Relaxed structures: Y2ZrN3

Hydrostatic pressure was applied to Y2ZrN3. The atoms and the lattice relaxed at each pressure.

Y2ZrN3 (P-3m1), relaxed in LDA (VASP):
{"group": "P-3m1", "cell": {"a": 3.318, "c": 8.204}, "sites": [["N", "1b", 0, 0, 0.5], ["N", "2d", "1/3", "2/3", 0.8487], ["Y", "2d", "1/3", "2/3", 0.3306], ["Zr", "1a", 0, 0, 0]]}

Y2ZrN3 (P-3m1), relaxed in r2SCAN+D3(BJ) (our DFT code):
{"group": "P-3m1", "cell": {"a": 3.355, "c": 8.291}, "sites": [["N", "1b", 0, 0, 0.5], ["N", "2d", "1/3", "2/3", 0.8487], ["Y", "2d", "1/3", "2/3", 0.3306], ["Zr", "1a", 0, 0, 0]]}

Y2ZrN3 (P-3m1), relaxed in MS-B86bl (VASP):
{"group": "P-3m1", "cell": {"a": 3.374, "c": 8.337}, "sites": [["N", "1b", 0, 0, 0.5], ["N", "2d", "1/3", "2/3", 0.8486], ["Y", "2d", "1/3", "2/3", 0.3304], ["Zr", "1a", 0, 0, 0]]}

Y2ZrN3 (P-3m1), relaxed in HSE12s (our DFT code):
{"group": "P-3m1", "cell": {"a": 3.346, "c": 8.282}, "sites": [["N", "1b", 0, 0, 0.5], ["N", "2d", "1/3", "2/3", 0.8491], ["Y", "2d", "1/3", "2/3", 0.3305], ["Zr", "1a", 0, 0, 0]]}

Y2ZrN3 (P-3m1), at 4 GPa, relaxed in r2SCAN (our DFT code):
{"group": "P-3m1", "cell": {"a": 3.345, "c": 8.267}, "sites": [["N", "1b", 0, 0, 0.5], ["N", "2d", "1/3", "2/3", 0.8486], ["Y", "2d", "1/3", "2/3", 0.3306], ["Zr", "1a", 0, 0, 0]]}

Y2ZrN3 (P-3m1), at 4 GPa, relaxed in PBEsol (our DFT code):
{"group": "P-3m1", "cell": {"a": 3.319, "c": 8.205}, "sites": [["N", "1b", 0, 0, 0.5], ["N", "2d", "1/3", "2/3", 0.8486], ["Y", "2d", "1/3", "2/3", 0.3305], ["Zr", "1a", 0, 0, 0]]}

Y2ZrN3 (P-3m1), at 4 GPa, relaxed in LDA (VASP):
{"group": "P-3m1", "cell": {"a": 3.298, "c": 8.156}, "sites": [["N", "1b", 0, 0, 0.5], ["N", "2d", "1/3", "2/3", 0.8484], ["Y", "2d", "1/3", "2/3", 0.3306], ["Zr", "1a", 0, 0, 0]]}

Y2ZrN3 (P-3m1), at 4 GPa, relaxed in r2SCAN+D3(BJ) (our DFT code):
{"group": "P-3m1", "cell": {"a": 3.334, "c": 8.241}, "sites": [["N", "1b", 0, 0, 0.5], ["N", "2d", "1/3", "2/3", 0.8485], ["Y", "2d", "1/3", "2/3", 0.3306], ["Zr", "1a", 0, 0, 0]]}

Y2ZrN3 (P-3m1), at 4 GPa, relaxed in MS-B86bl (VASP):
{"group": "P-3m1", "cell": {"a": 3.351, "c": 8.282}, "sites": [["N", "1b", 0, 0, 0.5], ["N", "2d", "1/3", "2/3", 0.8483], ["Y", "2d", "1/3", "2/3", 0.3304], ["Zr", "1a", 0, 0, 0]]}

Y2ZrN3 (P-3m1), at 4 GPa, relaxed in HSE06 (our DFT code):
{"group": "P-3m1", "cell": {"a": 3.331, "c": 8.244}, "sites": [["N", "1b", 0, 0, 0.5], ["N", "2d", "1/3", "2/3", 0.8485], ["Y", "2d", "1/3", "2/3", 0.3303], ["Zr", "1a", 0, 0, 0]]}

Y2ZrN3 (P-3m1), at 4 GPa, relaxed in HSE12s (our DFT code):
{"group": "P-3m1", "cell": {"a": 3.325, "c": 8.234}, "sites": [["N", "1b", 0, 0, 0.5], ["N", "2d", "1/3", "2/3", 0.8489], ["Y", "2d", "1/3", "2/3", 0.3305], ["Zr", "1a", 0, 0, 0]]}

Y2ZrN3 (P-3m1), at 8 GPa, relaxed in r2SCAN (our DFT code):
{"group": "P-3m1", "cell": {"a": 3.325, "c": 8.219}, "sites": [["N", "1b", 0, 0, 0.5], ["N", "2d", "1/3", "2/3", 0.8484], ["Y", "2d", "1/3", "2/3", 0.3306], ["Zr", "1a", 0, 0, 0]]}

Y2ZrN3 (P-3m1), at 8 GPa, relaxed in PBEsol (our DFT code):
{"group": "P-3m1", "cell": {"a": 3.299, "c": 8.159}, "sites": [["N", "1b", 0, 0, 0.5], ["N", "2d", "1/3", "2/3", 0.8484], ["Y", "2d", "1/3", "2/3", 0.3305], ["Zr", "1a", 0, 0, 0]]}

Y2ZrN3 (P-3m1), at 8 GPa, relaxed in LDA (VASP):
{"group": "P-3m1", "cell": {"a": 3.28, "c": 8.112}, "sites": [["N", "1b", 0, 0, 0.5], ["N", "2d", "1/3", "2/3", 0.8483], ["Y", "2d", "1/3", "2/3", 0.3306], ["Zr", "1a", 0, 0, 0]]}

Y2ZrN3 (P-3m1), at 8 GPa, relaxed in r2SCAN+D3(BJ) (our DFT code):
{"group": "P-3m1", "cell": {"a": 3.314, "c": 8.194}, "sites": [["N", "1b", 0, 0, 0.5], ["N", "2d", "1/3", "2/3", 0.8483], ["Y", "2d", "1/3", "2/3", 0.3306], ["Zr", "1a", 0, 0, 0]]}

Y2ZrN3 (P-3m1), at 8 GPa, relaxed in MS-B86bl (VASP):
{"group": "P-3m1", "cell": {"a": 3.33, "c": 8.232}, "sites": [["N", "1b", 0, 0, 0.5], ["N", "2d", "1/3", "2/3", 0.8481], ["Y", "2d", "1/3", "2/3", 0.3304], ["Zr", "1a", 0, 0, 0]]}

Y2ZrN3 (P-3m1), at 8 GPa, relaxed in HSE06 (our DFT code):
{"group": "P-3m1", "cell": {"a": 3.311, "c": 8.198}, "sites": [["N", "1b", 0, 0, 0.5], ["N", "2d", "1/3", "2/3", 0.8484], ["Y", "2d", "1/3", "2/3", 0.3304], ["Zr", "1a", 0, 0, 0]]}

Y2ZrN3 (P-3m1), at 8 GPa, relaxed in HSE12s (our DFT code):
{"group": "P-3m1", "cell": {"a": 3.306, "c": 8.189}, "sites": [["N", "1b", 0, 0, 0.5], ["N", "2d", "1/3", "2/3", 0.8488], ["Y", "2d", "1/3", "2/3", 0.3306], ["Zr", "1a", 0, 0, 0]]}

Y2ZrN3 (P-3m1), at 12 GPa, relaxed in r2SCAN (our DFT code):
{"group": "P-3m1", "cell": {"a": 3.306, "c": 8.175}, "sites": [["N", "1b", 0, 0, 0.5], ["N", "2d", "1/3", "2/3", 0.8483], ["Y", "2d", "1/3", "2/3", 0.3306], ["Zr", "1a", 0, 0, 0]]}

Y2ZrN3 (P-3m1), at 12 GPa, relaxed in PBEsol (our DFT code):
{"group": "P-3m1", "cell": {"a": 3.281, "c": 8.115}, "sites": [["N", "1b", 0, 0, 0.5], ["N", "2d", "1/3", "2/3", 0.8483], ["Y", "2d", "1/3", "2/3", 0.3305], ["Zr", "1a", 0, 0, 0]]}

Y2ZrN3 (P-3m1), at 12 GPa, relaxed in LDA (VASP):
{"group": "P-3m1", "cell": {"a": 3.263, "c": 8.071}, "sites": [["N", "1b", 0, 0, 0.5], ["N", "2d", "1/3", "2/3", 0.8481], ["Y", "2d", "1/3", "2/3", 0.3306], ["Zr", "1a", 0, 0, 0]]}

Y2ZrN3 (P-3m1), at 12 GPa, relaxed in r2SCAN+D3(BJ) (our DFT code):
{"group": "P-3m1", "cell": {"a": 3.296, "c": 8.151}, "sites": [["N", "1b", 0, 0, 0.5], ["N", "2d", "1/3", "2/3", 0.8482], ["Y", "2d", "1/3", "2/3", 0.3306], ["Zr", "1a", 0, 0, 0]]}

Y2ZrN3 (P-3m1), at 12 GPa, relaxed in MS-B86bl (VASP):
{"group": "P-3m1", "cell": {"a": 3.311, "c": 8.184}, "sites": [["N", "1b", 0, 0, 0.5], ["N", "2d", "1/3", "2/3", 0.848], ["Y", "2d", "1/3", "2/3", 0.3304], ["Zr", "1a", 0, 0, 0]]}

Y2ZrN3 (P-3m1), at 12 GPa, relaxed in HSE06 (our DFT code):
{"group": "P-3m1", "cell": {"a": 3.293, "c": 8.155}, "sites": [["N", "1b", 0, 0, 0.5], ["N", "2d", "1/3", "2/3", 0.8482], ["Y", "2d", "1/3", "2/3", 0.3304], ["Zr", "1a", 0, 0, 0]]}

Y2ZrN3 (P-3m1), at 12 GPa, relaxed in HSE12s (our DFT code):
{"group": "P-3m1", "cell": {"a": 3.288, "c": 8.147}, "sites": [["N", "1b", 0, 0, 0.5], ["N", "2d", "1/3", "2/3", 0.8486], ["Y", "2d", "1/3", "2/3", 0.3306], ["Zr", "1a", 0, 0, 0]]}

Y2ZrN3 (P-3m1), at 16 GPa, relaxed in r2SCAN (our DFT code):
{"group": "P-3m1", "cell": {"a": 3.289, "c": 8.134}, "sites": [["N", "1b", 0, 0, 0.5], ["N", "2d", "1/3", "2/3", 0.8481], ["Y", "2d", "1/3", "2/3", 0.3306], ["Zr", "1a", 0, 0, 0]]}

Y2ZrN3 (P-3m1), at 16 GPa, relaxed in PBEsol (our DFT code):
{"group": "P-3m1", "cell": {"a": 3.264, "c": 8.075}, "sites": [["N", "1b", 0, 0, 0.5], ["N", "2d", "1/3", "2/3", 0.8481], ["Y", "2d", "1/3", "2/3", 0.3305], ["Zr", "1a", 0, 0, 0]]}

Y2ZrN3 (P-3m1), at 16 GPa, relaxed in LDA (VASP):
{"group": "P-3m1", "cell": {"a": 3.247, "c": 8.033}, "sites": [["N", "1b", 0, 0, 0.5], ["N", "2d", "1/3", "2/3", 0.848], ["Y", "2d", "1/3", "2/3", 0.3306], ["Zr", "1a", 0, 0, 0]]}

Y2ZrN3 (P-3m1), at 16 GPa, relaxed in r2SCAN+D3(BJ) (our DFT code):
{"group": "P-3m1", "cell": {"a": 3.279, "c": 8.11}, "sites": [["N", "1b", 0, 0, 0.5], ["N", "2d", "1/3", "2/3", 0.8481], ["Y", "2d", "1/3", "2/3", 0.3306], ["Zr", "1a", 0, 0, 0]]}

Y2ZrN3 (P-3m1), at 16 GPa, relaxed in MS-B86bl (VASP):
{"group": "P-3m1", "cell": {"a": 3.293, "c": 8.142}, "sites": [["N", "1b", 0, 0, 0.5], ["N", "2d", "1/3", "2/3", 0.8478], ["Y", "2d", "1/3", "2/3", 0.3304], ["Zr", "1a", 0, 0, 0]]}

Y2ZrN3 (P-3m1), at 16 GPa, relaxed in HSE06 (our DFT code):
{"group": "P-3m1", "cell": {"a": 3.275, "c": 8.115}, "sites": [["N", "1b", 0, 0, 0.5], ["N", "2d", "1/3", "2/3", 0.8481], ["Y", "2d", "1/3", "2/3", 0.3304], ["Zr", "1a", 0, 0, 0]]}

Y2ZrN3 (P-3m1), at 16 GPa, relaxed in HSE12s (our DFT code):
{"group": "P-3m1", "cell": {"a": 3.272, "c": 8.108}, "sites": [["N", "1b", 0, 0, 0.5], ["N", "2d", "1/3", "2/3", 0.8485], ["Y", "2d", "1/3", "2/3", 0.3306], ["Zr", "1a", 0, 0, 0]]}
